Relaxed structures: HfZrMo2O8

In HfZrMo2O8, every Mo atom was replaced by Si, Ge or Nb. Each began in the structure of HfZrMo2O8, and the atoms and the lattice relaxed within its symmetry.

HfZrGe2O8 (C222), held on the lattice of HfZrMo2O8, relaxed in PBEsol:
{"group": "C222", "cell": {"a": 5.542, "b": 10.436, "c": 5.542}, "sites": [["Ge", "4k", 0.25, 0.25, 0.7506], ["Hf", "2a", 0, 0, 0], ["O", "4g", 0, 0.2078, 0], ["O", "4h", 0, 0.2914, 0.5], ["O", "8l", 0.2493, 0.0653, 0.7511], ["Zr", "2c", 0, 0.5, 0.5]]}
